Crystal record: Sc2ZrNi4Si4 (Immm)

The starting structure is a calculated one from the Open Quantum Materials Database.

Method
Our DFT code relaxed the cell in r2SCAN, with our DFT code's soft PAW datasets, plane waves to 500 eV, Gaussian smearing of 0.1 eV. A copy was also relaxed with PBEsol (our DFT code), the machine-learned potential MACE-MPA-0 and the hybrid HISS (our DFT code).

Computing times, on virtual CPUs of a shared AMD EPYC server
Method | k-points | One run
r2SCAN (our DFT code) | 8×8×8 | 1.9 min on 1 CPU
r2SCAN (VASP) | 8×8×8 | not given
PBEsol (our DFT code) | 8×8×8 | 84 s on 1 CPU
rSCAN (VASP) | 8×8×8 | not given
mBEEF (VASP) | 8×8×8 | not given
HISS (our DFT code) | 8×8×8 | 47 s on 12 CPUs
HSE06 (our DFT code) | 8×8×8 | 58 s on 12 CPUs
MACE-MPA-0 | n/a | under 1 s on 1 CPU
One run is the wall time to compute the 11-atom cell from scratch, at fixed geometry with those k-points, plus any analysis of its bands, orbitals and charges, which differs between methods.

The properties listed below are for a state with no moment on Ni. HISS tends to make a metal's bands too wide and its moments too large, so a GGA is often nearer to measurement. HISS is a doubly range-separated hybrid on PBE, with exact exchange only at middle range. The density of states is a broadened average over interpolated bands, and can be 20% or more from the value at the Fermi level itself. The k-mesh alone can make changes of about 3% in the density of states, so its trend here is hardly resolved.

Properties
Method | Formation energy (eV/atom) | Bulk modulus (GPa) | Density of states within 0.4 eV of E_F (states/eV per atom) | Shear modulus (GPa)
r2SCAN | −0.891 | n/a | 0.49 | n/a
PBEsol | −0.938 | 164 | 0.52 | 107
MACE-MPA-0 | −0.861 | 145 | n/a | 91
HISS | n/a | n/a | 0.32 | n/a

Stability
At 0 K, PBEsol finds no imaginary vibration at the zone centre.

Structure
The crystal is orthorhombic (Immm). Its primitive cell in POSCAR format:
Sc2ZrNi4Si4
1.0
-3.8239 0 0
0 6.4097 0
1.912 -3.2049 -6.2984
Si Sc Ni Zr
4 2 4 1
Direct
0 0.3065 0
0 0.6935 0
0.2813 0.7813 0.5625
0.7187 0.2187 0.4375
0.6261 0.6261 0.2521
0.3739 0.3739 0.7479
0.8223 0.0191 0.6446
0.1777 0.9809 0.3554
0.8223 0.6255 0.6446
0.1777 0.3745 0.3554
0.5 0 0